Trigonal HgBe2S2Se from first principles

HgBe2S2Se was built from HgZn2S2Se (R3m; itself made from ZnS by substitution) by replacing Zn by Mg, then replacing Mg by Be.

Method
HSE06: hybrid DFT (our DFT code), gave the structure
r2SCAN: meta-GGA DFT (our DFT code), relaxed for itself
HISS+SOC: hybrid DFT (our DFT code), relaxed for itself
PET-OMAD-S: machine-learned potential, relaxed for itself

Computing times, on virtual CPUs of a shared AMD EPYC server
Method | k-points | One run
HSE06 (our DFT code) | 4×4×4 | 56 s on 1 CPU
r2SCAN (our DFT code) | 7×7×7 | 43 s on 1 CPU
MVS (VASP) | 7×7×7 | not given
r2SCAN+D3(BJ)-ATM (our DFT code) | 7×7×7 | 32 s on 1 CPU
HISS+SOC (our DFT code) | 4×4×4 | 2.2 min on 4 CPUs
PET-OMAD-S | n/a | under 1 s on 1 CPU
One run is the wall time to compute the 6-atom cell from scratch, at fixed geometry with those k-points, plus any analysis of its bands, orbitals and charges, which differs between methods. Semilocal runs correct the energies, forces and stresses of HSE06 (our DFT code) and HISS+SOC (our DFT code) for a coarse k-mesh, and a single run's time leaves them out.

The formation energy's elemental references include the S8 molecule. HISS is a doubly range-separated hybrid on PBE, with exact exchange only at middle range. The HSE06 k-mesh is coarse, which can put its gap about 0.05 eV off.

Structure
The crystal is trigonal (R3m). Its primitive cell in fractional coordinates:
a, b, c = 3.67, 3.67, 9.775 Å; α, β, γ = 100.82°, 90°, 60°
S 0.9202 0.1596 0.2394
S 0.6827 0.6347 0.952
Be 0.9931 0.0137 0.0206
Be 0.5644 0.8712 0.3069
Se 0.4877 0.0246 0.5369
Hg 0.7686 0.4628 0.6943

Hg has 1 S at 2.46 and 3 Se at 2.60 Å.

Properties
Property | HSE06 | r2SCAN | HISS+SOC | PET-OMAD-S
Band gap (eV) | 1.23 | 0.66 | 1.58 | n/a
Formation energy (eV/atom) | −0.660 | −0.680 | n/a | −0.601
Volume per atom (Å³) | 18.55 | 18.65 | 18.34 | 18.11
Bulk modulus (GPa) | n/a | n/a | 77 | 69
Harmonic-mean electron mass (m_e) | n/a | 0.188 | 0.253 | n/a
Harmonic-mean hole mass (m_e) | n/a | 0.38 | 0.42 | n/a
Shear modulus (GPa) | n/a | n/a | 40 | 32
Debye temperature from elasticity (K) | n/a | n/a | 341 | 305
Highest TO phonon at Γ (cm⁻¹) | 605 | 597 | 618 | 584

In HSE06 the gap is direct.

Stability
At 0 K, HSE06 finds no imaginary vibration at the zone centre, though PET-OMAD-S finds a vibration that is very soft or unstable.